Relaxed structures from a DFT study of Si on N's site in BN (F-43m)

They can include metastable forms, forms that only their symmetry keeps from distorting, and reference structures, such as a clean host or a free molecule. Many lattices were held, and may come from another functional.

A supercell with the defect (32 B, 31 N and 1 Si atoms, charge -1), relaxed in r2SCAN:
64
Lattice="0 7.2267 0 -7.2267 0 0 0 0 7.2267" pbc="T T T"
B -3.594 3.633 0.004
B -1.824 5.402 0.004
Si -6.324 0.902 0.904
N -2.711 0.902 0.904
N -4.465 2.762 0.899
N -0.957 2.762 0.91
N -6.324 4.516 0.904
N -2.711 4.516 0.904
N -4.465 6.27 0.91
N -0.957 6.27 0.899
B -3.607 1.812 1.81
B -5.415 3.62 1.81
B -1.824 3.633 1.801
B -3.594 5.402 1.801
B -0.003 5.416 1.81
B -1.811 7.224 1.81
B -0.124 1.932 1.93
B -5.294 7.103 1.93
N -2.714 2.715 2.717
N -4.512 4.513 2.717
N -0.91 4.518 2.717
N -2.708 6.317 2.717
N -4.465 0.897 2.764
N -0.957 0.908 2.764
N -6.33 2.762 2.764
N -6.319 6.27 2.764
B -3.594 0.006 3.631
B -5.415 1.812 3.618
B -1.824 1.803 3.631
B -7.221 3.633 3.631
B -3.613 3.614 3.612
B -5.424 5.402 3.631
B -1.805 5.422 3.612
B -0.003 7.224 3.618
N -6.324 0.902 4.518
N -2.711 0.902 4.518
N -4.512 2.715 4.515
N -0.91 2.715 4.52
N -6.324 4.516 4.518
N -2.711 4.516 4.518
N -4.512 6.317 4.52
N -0.91 6.317 4.515
B -1.824 0.006 5.4
B -3.594 1.803 5.4
B -0.003 1.812 5.414
B -5.424 3.633 5.4
B -1.805 3.614 5.42
B -7.221 5.402 5.4
B -3.613 5.422 5.42
B -5.415 7.224 5.414
N -4.465 0.908 6.272
N -0.957 0.897 6.272
N -2.708 2.715 6.319
N -6.319 2.762 6.272
N -4.512 4.518 6.319
N -0.91 4.513 6.319
N -6.33 6.27 6.272
N -2.714 6.317 6.319
B -5.294 1.932 7.101
B -0.124 7.103 7.101
B -1.811 1.812 7.222
B -0.003 3.62 7.222
B -5.415 5.416 7.222
B -3.607 7.224 7.222

A supercell with the defect (108 B, 107 N and 1 Si atoms, charge -1), relaxed in r2SCAN:
216
Lattice="0 10.84 0 -10.84 0 0 0 0 10.84" pbc="T T T"
B -7.199 3.641 0.004
B -5.413 5.427 0
B -3.62 7.22 0
B -1.834 9.006 0.004
Si -9.937 0.903 0.904
N -6.32 0.903 0.903
N -2.714 0.903 0.903
N -4.517 2.713 0.903
N -8.07 2.77 0.899
N -0.964 2.77 0.908
N -9.937 4.52 0.903
N -6.303 4.537 0.903
N -2.731 4.537 0.904
N -8.127 6.323 0.903
N -4.517 6.323 0.903
N -0.907 6.323 0.903
N -9.937 8.126 0.903
N -6.303 8.109 0.904
N -2.731 8.109 0.903
N -8.07 9.876 0.908
N -4.517 9.933 0.903
N -0.963 9.877 0.899
B -7.218 1.811 1.811
B -3.614 1.809 1.809
B -9.029 3.622 1.811
B -5.415 3.619 1.809
B -1.834 3.641 1.803
B -7.221 5.425 1.809
B -3.62 5.427 1.807
B -0.002 5.421 1.809
B -9.031 7.226 1.809
B -5.413 7.22 1.807
B -1.812 7.222 1.809
B -7.199 9.006 1.803
B -3.618 9.028 1.809
B -0.004 9.025 1.811
B -5.419 10.838 1.809
B -1.815 10.836 1.811
B -0.128 1.936 1.935
B -8.904 10.712 1.935
N -4.517 0.903 2.713
N -6.313 2.716 2.716
N -2.725 2.718 2.718
N -8.124 4.527 2.716
N -4.517 4.522 2.714
N -0.911 4.531 2.718
N -9.937 6.323 2.713
N -6.318 6.323 2.714
N -2.715 6.324 2.714
N -8.122 8.115 2.718
N -4.516 8.125 2.714
N -0.909 8.12 2.716
N -6.309 9.929 2.718
N -2.72 9.931 2.716
N -8.07 0.899 2.771
N -0.963 0.908 2.77
N -9.941 2.77 2.771
N -9.932 9.877 2.77
B -7.199 0.004 3.641
B -9.029 1.811 3.622
B -5.415 1.809 3.619
B -1.834 1.803 3.641
B -10.836 3.641 3.641
B -7.224 3.616 3.616
B -3.617 3.617 3.616
B -9.031 5.425 3.619
B -5.419 5.421 3.616
B -1.81 5.424 3.616
B -7.223 7.223 3.616
B -3.614 7.226 3.615
B -0.002 7.222 3.619
B -9.037 9.006 3.641
B -5.416 9.03 3.616
B -1.809 9.031 3.616
B -3.618 10.838 3.619
B -0.004 10.836 3.621
N -9.937 0.903 4.521
N -6.303 0.903 4.538
N -2.731 0.904 4.537
N -8.124 2.716 4.527
N -4.517 2.714 4.522
N -0.911 2.718 4.531
N -9.937 4.537 4.538
N -6.321 4.519 4.52
N -2.713 4.52 4.52
N -8.126 6.323 4.522
N -4.517 6.323 4.519
N -0.908 6.324 4.522
N -9.936 8.109 4.537
N -6.32 8.127 4.52
N -2.713 8.127 4.52
N -8.122 9.929 4.531
N -4.516 9.932 4.522
N -0.909 9.931 4.527
B -5.413 0 5.427
B -7.221 1.809 5.425
B -3.62 1.807 5.427
B -0.002 1.809 5.421
B -9.031 3.619 5.425
B -5.419 3.616 5.421
B -1.81 3.617 5.424
B -7.224 5.421 5.421
B -3.614 5.421 5.421
B 0 5.427 5.427
B -9.033 7.22 5.427
B -5.419 7.226 5.421
B -1.809 7.226 5.421
B -7.223 9.03 5.424
B -3.614 9.031 5.421
B -0.002 9.028 5.425
B -9.031 10.838 5.421
B -1.812 10.838 5.425
N -8.127 0.903 6.323
N -4.517 0.903 6.323
N -0.907 0.903 6.323
N -9.937 2.713 6.323
N -6.319 2.714 6.323
N -2.715 2.714 6.324
N -8.126 4.521 6.323
N -4.517 4.519 6.323
N -0.908 4.522 6.324
N -9.937 6.323 6.323
N -6.321 6.323 6.323
N -2.712 6.323 6.323
N -8.126 8.125 6.324
N -4.517 8.128 6.323
N -0.908 8.125 6.323
N -9.937 9.933 6.323
N -6.318 9.932 6.324
N -2.715 9.932 6.323
B -3.62 0 7.22
B -9.031 1.809 7.226
B -5.413 1.807 7.22
B -1.813 1.809 7.222
B -7.224 3.616 7.223
B -3.614 3.616 7.226
B -0.002 3.619 7.222
B -9.033 5.427 7.22
B -5.419 5.421 7.226
B -1.809 5.421 7.226
B -7.224 7.226 7.226
B -3.614 7.226 7.226
B 0 7.22 7.22
B -9.031 9.027 7.222
B -5.419 9.031 7.226
B -1.81 9.03 7.223
B -7.221 10.838 7.222
B -0.002 10.838 7.226
N -9.937 0.903 8.126
N -6.303 0.903 8.109
N -2.731 0.903 8.109
N -8.122 2.718 8.116
N -4.516 2.714 8.125
N -0.91 2.716 8.12
N -9.937 4.537 8.109
N -6.32 4.52 8.127
N -2.713 4.519 8.127
N -8.126 6.324 8.125
N -4.517 6.323 8.128
N -0.908 6.323 8.125
N -9.937 8.109 8.109
N -6.321 8.127 8.127
N -2.713 8.127 8.127
N -8.124 9.93 8.12
N -4.517 9.932 8.125
N -0.911 9.929 8.116
B -1.834 0.004 9.005
B -7.199 1.803 9.006
B -3.618 1.809 9.027
B -0.004 1.811 9.025
B -9.037 3.641 9.006
B -5.416 3.617 9.03
B -1.809 3.616 9.03
B -7.224 5.424 9.03
B -3.614 5.421 9.031
B -0.002 5.425 9.027
B -9.031 7.222 9.027
B -5.419 7.226 9.031
B -1.81 7.223 9.03
B -10.836 9.006 9.005
B -7.224 9.031 9.03
B -3.617 9.03 9.03
B -9.029 10.836 9.025
B -5.415 10.838 9.027
N -8.07 0.908 9.877
N -4.517 0.903 9.934
N -0.964 0.899 9.876
N -6.309 2.718 9.929
N -2.72 2.716 9.931
N -9.932 2.77 9.877
N -8.122 4.531 9.929
N -4.516 4.522 9.933
N -0.91 4.527 9.931
N -9.937 6.323 9.934
N -6.319 6.324 9.933
N -2.715 6.323 9.933
N -8.124 8.12 9.931
N -4.517 8.125 9.933
N -0.911 8.115 9.929
N -9.941 9.876 9.876
N -6.313 9.93 9.931
N -2.725 9.929 9.929
B -8.905 1.935 10.711
B -0.128 10.712 10.711
B -5.419 1.809 10.838
B -1.815 1.811 10.836
B -3.618 3.619 10.837
B -0.004 3.622 10.836
B -9.031 5.421 10.838
B -1.813 5.425 10.837
B -7.221 7.222 10.837
B -0.002 7.226 10.838
B -9.029 9.025 10.836
B -5.415 9.027 10.837
B -7.218 10.836 10.836
B -3.614 10.838 10.838

A supercell with the defect (32 B, 31 N and 1 Si atoms, charge -1), relaxed in HSE06 with r2SCAN's correction to the forces for the k-mesh:
64
Lattice="0 7.1949 0 -7.1949 0 0 0 0 7.1949" pbc="T T T"
B -3.577 3.618 0.003
B -1.817 5.378 0.003
Si -6.296 0.899 0.9
N -2.699 0.898 0.9
N -4.446 2.749 0.895
N -0.952 2.749 0.906
N -6.296 4.496 0.9
N -2.699 4.496 0.9
N -4.446 6.242 0.906
N -0.952 6.242 0.895
B -3.592 1.803 1.801
B -5.392 3.603 1.801
B -1.817 3.617 1.793
B -3.577 5.378 1.793
B -0.003 5.393 1.801
B -1.802 7.192 1.801
B -0.127 1.928 1.926
B -5.267 7.067 1.926
N -2.702 2.703 2.705
N -4.492 4.493 2.705
N -0.906 4.498 2.705
N -2.696 6.289 2.705
N -4.446 0.893 2.751
N -0.952 0.903 2.751
N -6.302 2.749 2.751
N -6.291 6.242 2.751
B -3.577 0.005 3.616
B -5.392 1.803 3.601
B -1.817 1.795 3.616
B -7.19 3.617 3.616
B -3.597 3.598 3.596
B -5.399 5.378 3.616
B -1.797 5.398 3.596
B -0.003 7.192 3.601
N -6.296 0.898 4.498
N -2.699 0.898 4.498
N -4.492 2.703 4.495
N -0.906 2.703 4.5
N -6.296 4.496 4.498
N -2.699 4.496 4.498
N -4.492 6.289 4.5
N -0.906 6.289 4.495
B -1.817 0.005 5.376
B -3.577 1.795 5.376
B -0.003 1.803 5.391
B -5.399 3.618 5.376
B -1.797 3.598 5.396
B -7.19 5.378 5.376
B -3.597 5.398 5.396
B -5.392 7.192 5.391
N -4.446 0.904 6.244
N -0.952 0.893 6.244
N -6.291 2.749 6.244
N -6.302 6.242 6.244
N -2.696 2.703 6.291
N -4.492 4.499 6.291
N -0.906 4.493 6.291
N -2.702 6.289 6.291
B -5.266 1.928 7.065
B -0.127 7.068 7.066
B -1.802 1.803 7.19
B -0.003 3.603 7.191
B -5.392 5.393 7.19
B -3.592 7.192 7.191

A supercell with the defect (32 B, 31 N and 1 Si atoms, charge -1), relaxed in PBEsol with r2SCAN's correction to the forces for the k-mesh:
64
Lattice="0 7.2134 0 -7.2134 0 0 0 0 7.2134" pbc="T T T"
B -3.587 3.627 0.003
B -1.821 5.392 0.003
Si -6.312 0.901 0.902
N -2.706 0.901 0.903
N -4.458 2.756 0.898
N -0.955 2.756 0.908
N -6.313 4.507 0.903
N -2.706 4.507 0.903
N -4.457 6.258 0.908
N -0.954 6.259 0.898
B -3.602 1.808 1.806
B -5.406 3.611 1.806
B -1.822 3.627 1.798
B -3.586 5.392 1.798
B -0.002 5.407 1.806
B -1.806 7.211 1.806
B -0.129 1.935 1.933
B -5.278 7.084 1.933
N -2.709 2.709 2.711
N -4.504 4.505 2.711
N -0.908 4.51 2.711
N -2.703 6.305 2.711
N -4.457 0.896 2.758
N -0.954 0.905 2.758
N -6.318 2.756 2.758
N -6.308 6.259 2.758
B -3.586 0.005 3.625
B -5.406 1.808 3.609
B -1.821 1.8 3.625
B -7.208 3.627 3.625
B -3.606 3.607 3.605
B -5.413 5.392 3.625
B -1.801 5.412 3.605
B -0.002 7.211 3.609
N -6.313 0.901 4.509
N -2.706 0.901 4.509
N -4.504 2.709 4.507
N -0.908 2.709 4.512
N -6.313 4.507 4.509
N -2.706 4.507 4.509
N -4.504 6.305 4.512
N -0.908 6.305 4.507
B -1.822 0.005 5.39
B -3.587 1.8 5.39
B -0.003 1.808 5.405
B -5.413 3.627 5.39
B -1.802 3.607 5.41
B -7.208 5.392 5.39
B -3.606 5.412 5.41
B -5.406 7.211 5.405
N -4.458 0.905 6.261
N -0.955 0.896 6.261
N -2.703 2.709 6.307
N -6.308 2.756 6.261
N -4.504 4.51 6.307
N -0.908 4.505 6.307
N -6.318 6.258 6.261
N -2.709 6.305 6.307
B -5.278 1.936 7.081
B -0.129 7.084 7.082
B -1.806 1.808 7.209
B -0.003 3.611 7.209
B -5.406 5.407 7.209
B -3.602 7.211 7.209
